Relaxed structures: Ti6Ru5Ir

Films of Ti6Ru5Ir with (001) faces were cut to different thicknesses. Each has the bulk's composition, and bare surfaces. Indices refer to the conventional cell of the ordered crystal (Immm). On the cubic axes of the simpler crystal in which Ru and Ir aren't told apart, (001) is of the type {110}. The in-plane lattice was held at the bulk's, and all atoms relaxed.

Ti6Ru5Ir (Immm), relaxed in PBEsol:
{"group": "Immm", "cell": {"a": 4.314, "b": 6.098, "c": 12.936}, "sites": [["Ir", "2c", 0, 0, 0.5], ["Ru", "2b", 0, 0.5, 0.5], ["Ru", "4i", 0, 0, 0.167], ["Ru", "4j", 0, 0.5, 0.1656], ["Ti", "4g", 0, 0.2464, 0], ["Ti", "8l", 0, 0.2517, 0.3318]]}

The (001) surface of Ti6Ru5Ir (Immm), 6.5 Å film, relaxed in r2SCAN:
12
Lattice="6.1362 0.0005 0 -0.0004 4.3442 0 0 0 17.351" pbc="T T F"
Ti 1.538 0 6.481
Ti 4.598 0 6.481
Ru 0 2.172 6.639
Ru 3.068 2.172 6.626
Ir 0 0 8.675
Ru 3.068 0 8.675
Ti 1.549 2.172 8.675
Ti 4.587 2.172 8.675
Ru 0 2.172 10.712
Ru 3.068 2.172 10.725
Ti 1.538 0 10.869
Ti 4.598 0 10.869

The (001) surface of Ti6Ru5Ir (Immm), 6.5 Å film, relaxed in PBEsol:
12
Lattice="6.0984 0.0005 0 -0.0004 4.3139 0 0 0 17.351" pbc="T T F"
Ti 1.53 0 6.493
Ti 4.568 0 6.493
Ru 0 2.157 6.649
Ru 3.049 2.157 6.635
Ir 0 0 8.675
Ru 3.049 0 8.675
Ti 1.54 2.157 8.675
Ti 4.558 2.157 8.675
Ru 0 2.157 10.702
Ru 3.049 2.157 10.716
Ti 1.53 0 10.858
Ti 4.568 0 10.858

The (001) surface of Ti6Ru5Ir (Immm), 12.9 Å film, relaxed in r2SCAN:
24
Lattice="6.1362 0.0005 0 -0.0004 4.3442 0 0 0 23.8184" pbc="T T F"
Ti 1.528 0 6.411
Ti 4.608 0 6.411
Ru 3.068 2.172 6.635
Ru 0 2.172 6.655
Ti 1.551 2.172 8.604
Ti 4.585 2.172 8.604
Ir 0 0 8.668
Ru 3.068 0 8.669
Ti 1.545 0 10.836
Ti 4.591 0 10.836
Ru 0 2.172 10.831
Ru 3.068 2.172 10.841
Ru 0 0 12.977
Ru 3.068 0 12.988
Ti 1.523 2.172 12.983
Ti 4.613 2.172 12.983
Ru 0 2.172 15.149
Ti 1.517 0 15.214
Ti 4.62 0 15.214
Ir 3.068 2.172 15.15
Ru 0 0 17.184
Ru 3.068 0 17.163
Ti 1.54 2.172 17.408
Ti 4.596 2.172 17.408

The (001) surface of Ti6Ru5Ir (Immm), 12.9 Å film, relaxed in PBEsol:
24
Lattice="6.0984 0.0005 0 -0.0004 4.3139 0 0 0 23.8184" pbc="T T F"
Ti 1.523 0 6.449
Ti 4.575 0 6.449
Ru 0 2.157 6.681
Ru 3.049 2.157 6.66
Ti 1.542 2.157 8.632
Ti 4.556 2.157 8.632
Ir 0 0 8.68
Ru 3.049 0 8.682
Ti 1.535 0 10.844
Ti 4.563 0 10.844
Ru 0 2.157 10.832
Ru 3.049 2.157 10.843
Ru 0 0 12.975
Ru 3.049 0 12.986
Ti 1.514 2.157 12.974
Ti 4.584 2.157 12.974
Ru 0 2.157 15.137
Ir 3.049 2.157 15.138
Ti 1.507 0 15.186
Ti 4.591 0 15.186
Ru 3.049 0 17.138
Ru 0 0 17.158
Ti 1.526 2.157 17.37
Ti 4.572 2.157 17.37

The (001) surface of Ti6Ru5Ir (Immm), 19.4 Å film, relaxed in r2SCAN:
36
Lattice="6.1362 0.0005 0 -0.0004 4.3442 0 0 0 30.2858" pbc="T T F"
Ti 1.524 0 6.391
Ti 4.612 0 6.391
Ru 0 2.172 6.64
Ru 3.068 2.172 6.62
Ti 1.551 2.172 8.585
Ti 4.585 2.172 8.585
Ir 0 0 8.65
Ru 3.068 0 8.652
Ti 1.545 0 10.813
Ti 4.591 0 10.813
Ru 0 2.172 10.814
Ru 3.068 2.172 10.824
Ru 0 0 12.973
Ru 3.068 0 12.988
Ti 1.524 2.172 12.953
Ti 4.612 2.172 12.953
Ti 1.513 0 15.143
Ti 4.623 0 15.143
Ru 0 2.172 15.143
Ir 3.068 2.172 15.143
Ru 0 0 17.313
Ru 3.068 0 17.298
Ti 1.524 2.172 17.333
Ti 4.612 2.172 17.333
Ti 1.545 0 19.473
Ti 4.591 0 19.473
Ru 0 2.172 19.472
Ru 3.068 2.172 19.462
Ir 0 0 21.635
Ru 3.068 0 21.634
Ti 1.551 2.172 21.701
Ti 4.585 2.172 21.701
Ru 0 2.172 23.645
Ru 3.068 2.172 23.665
Ti 1.524 0 23.895
Ti 4.612 0 23.895

The (001) surface of Ti6Ru5Ir (Immm), 19.4 Å film, relaxed in PBEsol:
36
Lattice="6.0984 0.0005 0 -0.0004 4.3139 0 0 0 30.2858" pbc="T T F"
Ti 1.521 0 6.447
Ti 4.577 0 6.447
Ru 0 2.157 6.687
Ru 3.049 2.157 6.668
Ti 1.542 2.157 8.63
Ti 4.556 2.157 8.63
Ir 0 0 8.683
Ru 3.049 0 8.684
Ti 1.535 0 10.84
Ti 4.563 0 10.84
Ru 0 2.157 10.835
Ru 3.049 2.157 10.847
Ru 0 0 12.986
Ru 3.049 0 13.001
Ti 1.515 2.157 12.965
Ti 4.583 2.157 12.965
Ti 1.503 0 15.143
Ti 4.595 0 15.143
Ru 0 2.157 15.143
Ir 3.049 2.157 15.143
Ru 0 0 17.3
Ru 3.049 0 17.284
Ti 1.515 2.157 17.321
Ti 4.583 2.157 17.321
Ti 1.535 0 19.446
Ti 4.563 0 19.446
Ru 3.049 2.157 19.439
Ru 0 2.157 19.451
Ir 0 0 21.603
Ru 3.049 0 21.602
Ti 1.542 2.157 21.655
Ti 4.556 2.157 21.655
Ru 0 2.157 23.598
Ru 3.049 2.157 23.618
Ti 1.521 0 23.838
Ti 4.577 0 23.838
